Relaxed structures: NiCu

Films of NiCu with (100) faces were cut to different thicknesses. Each has the bulk's composition, and bare surfaces. The in-plane lattice was held at the bulk's, and all atoms relaxed.

NiCu (Pnma), spin-polarized, relaxed in PBEsol:
{"group": "Pnma", "cell": {"a": 7.022, "b": 3.513, "c": 6.99}, "sites": [["Cu", "4c", 0.125, 0.75, 0.2499], ["Cu", "4c", 0.1264, 0.25, 0.5008], ["Ni", "4c", 0.122, 0.25, 0.0009], ["Ni", "4c", 0.1255, 0.75, 0.7527]]}

NiCu (Pnma), spin-polarized, relaxed in r2SCAN (doubtful):
{"group": "Pnma", "cell": {"a": 7.085, "b": 3.518, "c": 7.018}, "sites": [["Cu", "4c", 0.1251, 0.75, 0.2505], ["Cu", "4c", 0.1263, 0.25, 0.5011], ["Ni", "4c", 0.1209, 0.25, 0.0001], ["Ni", "4c", 0.1261, 0.75, 0.7531]]}

The (100) surface of NiCu (Pnma), 3.5 Å film, spin-polarized, relaxed in PBEsol:
8
Lattice="3.5129 0 0 0 6.9899 0 0 0 14.775" pbc="T T F"
Cu 2.635 1.739 6.367
Cu 0.878 6.888 6.522
Ni 0.878 3.619 6.621
Ni 2.635 5.223 6.734
Ni 0.878 1.767 8.041
Ni 2.635 3.371 8.154
Cu 2.635 0.102 8.253
Cu 0.878 5.25 8.408

The (100) surface of NiCu (Pnma), 3.5 Å film, spin-polarized, relaxed in r2SCAN (doubtful):
8
Lattice="3.5178 0 0 0 7.0182 0 0 0 14.775" pbc="T T F"
Cu 2.638 1.73 6.389
Cu 0.879 6.932 6.524
Ni 0.879 3.598 6.618
Ni 2.638 5.239 6.691
Ni 0.879 1.78 8.084
Ni 2.638 3.42 8.157
Cu 2.638 0.086 8.251
Cu 0.879 5.288 8.386

The (100) surface of NiCu (Pnma), 7.0 Å film, spin-polarized, relaxed in PBEsol:
16
Lattice="3.5129 0 0 0 6.9899 0 0 0 18.286" pbc="T T F"
Cu 2.635 1.775 6.498
Cu 0.878 6.953 6.496
Ni 0.878 3.539 6.624
Ni 2.635 5.184 6.572
Cu 2.635 0.003 8.242
Ni 0.878 1.756 8.219
Ni 2.635 3.494 8.243
Cu 0.878 5.256 8.299
Ni 0.878 -0.001 10.043
Cu 2.635 1.761 9.987
Cu 0.878 3.498 10.044
Ni 2.635 5.251 10.067
Ni 2.635 0.045 11.662
Ni 0.878 1.689 11.714
Cu 2.635 3.458 11.79
Cu 0.878 5.27 11.788

The (100) surface of NiCu (Pnma), 7.0 Å film, spin-polarized, relaxed in r2SCAN (doubtful):
16
Lattice="3.5178 0 0 0 7.0182 0 0 0 18.286" pbc="T T F"
Cu 2.638 1.76 6.488
Ni 2.638 5.204 6.527
Cu 0.879 6.979 6.492
Ni 0.879 3.555 6.605
Ni 0.879 1.757 8.213
Ni 2.638 3.523 8.208
Cu 2.638 0.003 8.252
Cu 0.879 5.291 8.301
Cu 2.638 1.782 9.985
Cu 0.879 3.512 10.034
Ni 0.879 0.014 10.078
Ni 2.638 5.266 10.073
Ni 2.638 0.046 11.681
Ni 0.879 1.695 11.759
Cu 2.638 3.47 11.794
Cu 0.879 5.269 11.798

The (100) surface of NiCu (Pnma), 10.5 Å film, spin-polarized, relaxed in PBEsol:
24
Lattice="3.5129 0 0 0 6.9899 0 0 0 21.7971" pbc="T T F"
Cu 2.635 1.779 6.496
Cu 0.878 6.958 6.489
Ni 0.878 3.539 6.619
Ni 2.635 5.183 6.571
Cu 2.635 0.012 8.24
Ni 0.878 1.753 8.226
Ni 2.635 3.491 8.242
Cu 0.878 5.263 8.291
Ni 0.878 0.007 10.044
Cu 2.635 1.74 10.012
Cu 0.878 3.493 10.012
Ni 2.635 5.266 10.027
Ni 0.878 1.724 11.77
Cu 2.635 3.497 11.785
Cu 0.878 5.25 11.785
Ni 2.635 6.982 11.753
Cu 2.635 1.727 13.506
Ni 0.878 3.499 13.555
Ni 2.635 5.237 13.571
Cu 0.878 6.978 13.558
Ni 0.878 1.807 15.226
Ni 2.635 3.451 15.178
Cu 2.635 0.032 15.308
Cu 0.878 5.211 15.301

The (100) surface of NiCu (Pnma), 10.5 Å film, spin-polarized, relaxed in r2SCAN (doubtful):
24
Lattice="3.5178 0 0 0 7.0182 0 0 0 21.7971" pbc="T T F"
Cu 2.638 1.765 6.468
Ni 2.638 5.198 6.5
Cu 0.879 6.99 6.472
Ni 0.879 3.551 6.577
Cu 2.638 0.015 8.228
Ni 0.879 1.761 8.213
Ni 2.638 3.516 8.197
Cu 0.879 5.294 8.266
Ni 0.879 0.007 10.049
Cu 2.638 1.76 10.002
Cu 0.879 3.511 10
Ni 2.638 5.287 10.014
Ni 2.638 7.012 11.748
Ni 0.879 1.731 11.783
Cu 2.638 3.508 11.797
Cu 0.879 5.258 11.795
Cu 2.638 1.725 13.531
Ni 0.879 3.502 13.6
Ni 2.638 5.257 13.584
Cu 0.879 7.003 13.569
Ni 2.638 3.467 15.22
Cu 2.638 0.028 15.325
Ni 0.879 1.82 15.297
Cu 0.879 5.253 15.329
